Computed properties of NiZrGeAs (P4/nmm)

The starting structure is a calculated one from the Alexandria database (agm002227081).

r2SCAN: meta-GGA DFT (our DFT code), gave the structure
HSE06: hybrid DFT (our DFT code), at the r2SCAN geometry
PBEsol: plane-wave DFT (our DFT code), relaxed for itself
MACE-MPA-0: machine-learned potential, relaxed for itself

Computing times, on virtual CPUs of a shared AMD EPYC server
Method | k-points | One run
r2SCAN (our DFT code) | 10×10×4 | 71 s on 1 CPU
r2SCAN (VASP) | 10×10×4 | not given
PBEsol (our DFT code) | 10×10×4 | 53 s on 1 CPU
r2SCAN+rVV10 (our DFT code) | 10×10×4 | 50 s on 1 CPU
HSE06 (our DFT code) | 10×10×4 | 66 s on 8 CPUs
MACE-MPA-0 | n/a | under 1 s on 1 CPU
PBEsol+DMFT (w2dynamics) | 10×10×4 | not given
One run is the wall time to compute the 8-atom cell from scratch, at fixed geometry with those k-points, plus any analysis of its bands, orbitals and charges, which differs between methods. DMFT's k-points and times are for primitive cells, which can have fewer atoms, and one run covers its bands and all the iterations of its loop.

The properties listed below are for a state with no moment on Ni. HSE06 tends to make a metal's bands too wide and its moments too large, so a GGA is often nearer to measurement. The density of states is a broadened average over interpolated bands, and can be 20% or more from the value at the Fermi level itself.

Property | r2SCAN | HSE06 | PBEsol | MACE-MPA-0
Formation energy (eV/atom) | −0.744 | n/a | −0.776 | −0.682
Volume per atom (Å³) | 16.10 | n/a | 15.70 | 16.28
Bulk modulus (GPa) | n/a | n/a | 143 | 138
Density of states at E_F (states/eV per atom) | 0.80 | 0.42 | 0.80 | n/a
Shear modulus (GPa) | n/a | n/a | 84 | 80
Debye temperature from elasticity (K) | n/a | n/a | 431 | 424
Highest phonon at Γ (cm⁻¹) | n/a | n/a | 267 | 247

It has no band gap in r2SCAN. It has none in HSE06 either. Dynamical mean-field theory (PBEsol+DMFT in w2dynamics; U = 8.5 eV and J = 0.93 eV on Ni d; a static U of 2 eV on As p) describes the paramagnet at 600 K. Such results depend on U and J, and some true Mott insulators stay metals. The paramagnet is a Fermi liquid. It has a mass enhancement of 1.2 and no large unscreened d moment.

At 0 K, PBEsol finds no imaginary vibration at the zone centre.

{"space_group": "P4/nmm (No. 129, origin choice 1)", "abc_angstrom": [3.731, 3.731, 9.251], "angles": [90, 90, 90], "sites": [["Ni", "2a", 0, 0, 0], ["Ge", "2b", 0, 0, 0.5], ["As", "2c", 0, 0.5, 0.1581], ["Zr", "2c", 0.5, 0, 0.2615]]}